Relaxed structures: Ti6Ni7Ga16

One point defect at a time was put into Ti6Ni7Ga16: Ni vacancy (site 1 of 2); Ni interstitial. The perfect cell has 29 atoms. Its lattice was held, and the atoms relaxed.

Ti6Ni7Ga16 (Fm-3m), relaxed in PBEsol (GPAW):
{"group": "Fm-3m", "cell": {"a": 11.742}, "sites": [["Ga", "32f", 0.1226, 0.1226, 0.1226], ["Ga", "32f", 0.1503, 0.1503, 0.3497], ["Ni", "4a", 0, 0, 0], ["Ni", "24d", 0, 0.25, 0.25], ["Ti", "24e", 0, 0, 0.2937]]}

A neutral Ni vacancy (site 1 of 2) in Ti6Ni7Ga16 (Fm-3m), 29-atom cell, relaxed in PBEsol (GPAW):
{"group": "Fm-3m", "cell": {"a": 11.742}, "sites": [["Ga", "32f", 0.1165, 0.1165, 0.1165], ["Ga", "32f", 0.1577, 0.1577, 0.3423], ["Ni", "24d", 0, 0.25, 0.25], ["Ti", "24e", 0, 0, 0.312]]}

A neutral Ni interstitial in Ti6Ni7Ga16 (Fm-3m), 29-atom cell, relaxed in PBEsol (GPAW):
{"group": "I4mm", "cell": {"a": 8.303, "c": 11.742}, "sites": [["Ga", "8d", 0, 0.2473, 0.8705], ["Ga", "8d", 0, 0.2513, 0.1164], ["Ga", "8d", 0, 0.292, 0.3471], ["Ga", "8d", 0, 0.3008, 0.6463], ["Ni", "2a", 0, 0, 0.4517], ["Ni", "2a", 0, 0, 0.9938], ["Ni", "4b", 0, 0.5, 0.4931], ["Ni", "8c", 0.2494, 0.2494, 0.2445], ["Ti", "2a", 0, 0, 0.2615], ["Ti", "2a", 0, 0, 0.704], ["Ti", "8c", 0.2136, 0.2136, 0.4994]]}
